Relaxed structures: MgPtMnO4

In MgPtMnO4, the spins of the Mn atoms were started parallel, alternating in sign from one plane of Mn to the next, or absent. Indices refer to the conventional cell of the ordered crystal (Imma). On the tetragonal axes of the simpler crystal in which Mn and Pt aren't told apart, (110) is of the type {110}. The atoms, the lattice and the sizes of the moments relaxed in each state.

MgPtMnO4 (Imma), spins ferromagnetic, relaxed in PBEsol (VASP):
{"group": "Imma", "cell": {"a": 5.715, "b": 6.022, "c": 9.38}, "sites": [["Mg", "4e", 0, 0.25, 0.1312], ["Mn", "4d", 0.25, 0.25, 0.75], ["O", "8h", 0, 0.0357, 0.7557], ["O", "8i", 0.2363, 0.25, 0.5038], ["Pt", "4b", 0, 0, 0.5]]}

MgPtMnO4 (Imma), spins alternating (110) planes, relaxed in PBEsol (VASP):
{"group": "Imma", "cell": {"a": 5.491, "b": 5.823, "c": 9.957}, "sites": [["Mg", "4e", 0, 0.25, 0.398], ["Mn", "4d", 0.25, 0.25, 0.75], ["O", "8h", 0, 0.0312, 0.7193], ["O", "8i", 0.2344, 0.25, 0.9504], ["Pt", "4a", 0, 0, 0]]}

MgPtMnO4 (Imma), no spin, relaxed in PBEsol (VASP):
{"group": "Imma", "cell": {"a": 5.347, "b": 5.806, "c": 10.057}, "sites": [["Mg", "4e", 0, 0.25, 0.1019], ["Mn", "4d", 0.25, 0.25, 0.75], ["O", "8h", 0, 0.0307, 0.778], ["O", "8i", 0.2393, 0.25, 0.5521], ["Pt", "4b", 0, 0, 0.5]]}
